Relaxed structures: RuSi

In RuSi, every Si atom was replaced by Ti, Ga or Ta. Each began in the structure of RuSi, and the atoms and the lattice relaxed within its symmetry.

RuGa (Pm-3m), held on the lattice of RuSi, relaxed in r2SCAN (VASP):
{"group": "Pm-3m", "cell": {"a": 2.917}, "sites": [["Ga", "1a", 0, 0, 0], ["Ru", "1b", 0.5, 0.5, 0.5]]}
